Computed properties of Ta4ZrNbC2N4 (Cm)

Ta4ZrNbC2N4 was derived from Ta2NbCN2 (Pm; itself made from TaN by substitution) by replacing 50% of the Nb by Zr in an ordered pattern.

Structure relaxed by r2SCAN in our DFT code. Relaxed separately: the hybrid HSE06 (our DFT code) and PBEsol (our DFT code).

Computing times, on virtual CPUs of a shared AMD EPYC server
Method | k-points | One run
r2SCAN (our DFT code) | 8×7×7 | 3 min on 1 CPU
PBEsol (our DFT code) | 8×7×7 | 2.2 min on 1 CPU
rMS-RPBEl (VASP) | 8×7×7 | not given
r2SCAN+SOC (our DFT code) | 8×7×7 | 3.8 min on 2 CPUs
HSE06 (our DFT code) | 8×7×7 | 1.8 min on 8 CPUs
HISS (our DFT code) | 8×7×7 | 2.2 min on 8 CPUs
One run is the wall time to compute the 12-atom cell from scratch, at fixed geometry with those k-points, plus any analysis of its bands, orbitals and charges, which differs between methods.

The formation energy's elemental references include diamond-cubic C. HSE06 tends to make a metal's bands too wide and its moments too large, so a GGA is often nearer to measurement. The density of states is a broadened average over interpolated bands, and can be 20% or more from the value at the Fermi level itself.

Formation energy (eV/atom): r2SCAN gives −1.047, HSE06 gives −0.990, PBEsol gives −1.002
Volume per atom (Å³): r2SCAN gives 11.98, HSE06 gives 11.85, PBEsol gives 11.77
Bulk modulus (GPa): PBEsol gives 285
Density of states within 0.4 eV of E_F (states/eV per atom): r2SCAN gives 0.32, HSE06 gives 0.24, PBEsol gives 0.35
Shear modulus (GPa): PBEsol gives 146

It has no band gap in r2SCAN. It has none in HSE06 or HISS either. The machine-learned potential MACE-MPA-0 disagrees on the shear modulus, giving 91 GPa.

At 0 K, r2SCAN finds no imaginary vibration at the zone centre.

The crystal is monoclinic (Cm). Its primitive cell in extended XYZ format, in Å:
12
Lattice="-2.6223 0 -4.6525 0 -5.9202 0 -5.2242 2.9601 -0.0053" pbc="T T T"
C -5.821 -2.995 -4.617
C -5.821 0.035 -4.617
N -3.645 0.018 -2.861
N -3.645 -2.979 -2.861
N -6.191 -2.935 -1.833
N -6.191 -0.025 -1.833
Zr -2.607 -1.48 -1.556
Nb -2.607 -4.44 -1.537
Ta -0.054 0.012 -0.002
Ta -0.054 -2.972 -0.002
Ta -5.212 1.48 -3.11
Ta -5.23 -1.48 -3.115